Crystal record: Na2Ag2TeSe (P4mm)

This crystal was derived from NaCuSe (P4/nmm) by replacing Cu by Ag, then making a 1 + 1 superlattice of Se and Te (001) planes.

Method
Structure relaxed by PBEsol in our DFT code. Also run on that structure: the hybrid HSE06 (VASP) and MS2 (VASP). Relaxed separately: the machine-learned potential SevenNet-0.

Computing times, on virtual CPUs of a shared Intel Xeon (Granite Rapids) server
Method | k-points | One run
PBEsol (our DFT code) | 6×6×3 | 40 s on 1 CPU
MS2 (VASP) | 6×6×3 | not given
HSE06 (VASP) | 3×3×2 | not given
SevenNet-0 | n/a | under 1 s on 1 CPU
One run is the wall time to compute the 6-atom cell from scratch, at fixed geometry with those k-points, plus any analysis of its bands, orbitals and charges, which differs between methods.

Spin-orbit coupling is left out of the properties listed below, though the crystal holds Te.

Structure
The crystal is tetragonal (P4mm). Its primitive cell in JSON:
{"lattice_angstrom": [[4.3462, 0.0, 0.0], [0.0, 4.3462, 0.0], [0.0, 0.0, 7.3059]], "species": ["Na", "Na", "Ag", "Ag", "Te", "Se"], "fractional": [[0.5, 0.0, 0.174], [0.0, 0.5, 0.8451], [0.0, 0.0, 0.4903], [0.5, 0.5, 0.4903], [0.5, 0.0, 0.745], [0.0, 0.5, 0.2553]]}

Properties
Band gap (eV): PBEsol gives 0.07, HSE06 gives 1.02, MS2 gives 0.43
Formation energy (eV/atom): PBEsol gives −0.549, SevenNet-0 gives −0.594
Volume per atom (Å³): PBEsol gives 23.00, SevenNet-0 gives 24.38
Bulk modulus (GPa): PBEsol gives 36, SevenNet-0 gives 29
Harmonic-mean electron mass (m_e): MS2 gives 0.093
Harmonic-mean hole mass (m_e): MS2 gives 0.21
Shear modulus (GPa): PBEsol gives 15, SevenNet-0 gives 10

The PBEsol gap is so narrow that the bands may be crossed or inverted. Local-orbital optB88-vdW in the program CP2K has no result, as it failed a test of convergence.

Stability
At 0 K, PBEsol finds no imaginary vibration at the zone centre.